Relaxed structures: MnS

In MnS, one Mn atom in 14 was replaced by Cu, Ga or Ag. All runs used one cell of 28 atoms, in which the atoms and the lattice relaxed.

MnS (R-3m), spin-polarized, relaxed in LAK (VASP):
{"group": "R-3m", "cell": {"a": 3.702, "c": 9.081}, "sites": [["Mn", "3a", 0, 0, 0], ["S", "3b", 0, 0, 0.5]]}

Cu substituting for Mn in MnS (R-3m), 1 in 14, spin-polarized, relaxed in PBEsol (VASP):
{"group": "R-3", "cell": {"a": 9.405, "c": 17.224}, "sites": [["Cu", "3a", 0, 0, 0], ["Mn", "3b", 0, 0, 0.5], ["Mn", "18f", 0.0415, 0.8011, 0.1714], ["Mn", "18f", 0.0518, 0.8085, 0.6665], ["S", "6c", 0, 0, 0.2515], ["S", "18f", 0.0453, 0.8134, 0.9161], ["S", "18f", 0.0473, 0.8087, 0.4166]]}

Ga substituting for Mn in MnS (R-3m), 1 in 14, spin-polarized, relaxed in PBEsol (VASP):
{"group": "R-3", "cell": {"a": 9.42, "c": 17.444}, "sites": [["Ga", "3a", 0, 0, 0], ["Mn", "3b", 0, 0, 0.5], ["Mn", "18f", 0.0477, 0.8079, 0.6665], ["Mn", "18f", 0.0499, 0.8104, 0.1696], ["S", "6c", 0, 0, 0.2515], ["S", "18f", 0.0459, 0.8084, 0.4164], ["S", "18f", 0.0475, 0.8103, 0.9148]]}

Ag substituting for Mn in MnS (R-3m), 1 in 14, spin-polarized, relaxed in PBEsol (VASP):
{"group": "R-3", "cell": {"a": 9.459, "c": 17.39}, "sites": [["Ag", "3a", 0, 0, 0], ["Mn", "3b", 0, 0, 0.5], ["Mn", "18f", 0.05, 0.8092, 0.6674], ["Mn", "18f", 0.0511, 0.8116, 0.166], ["S", "6c", 0, 0, 0.2491], ["S", "18f", 0.0454, 0.8088, 0.4159], ["S", "18f", 0.0483, 0.8003, 0.913]]}

Ag substituting for Mn in MnS (R-3m), 1 in 14, spin-polarized, relaxed in LAK (VASP):
{"group": "R-3", "cell": {"a": 9.821, "c": 18.19}, "sites": [["Ag", "3a", 0, 0, 0], ["Mn", "3b", 0, 0, 0.5], ["Mn", "18f", 0.0487, 0.8116, 0.166], ["Mn", "18f", 0.0488, 0.8092, 0.6671], ["S", "6c", 0, 0, 0.249], ["S", "18f", 0.0445, 0.8077, 0.4161], ["S", "18f", 0.0475, 0.7998, 0.9131]]}
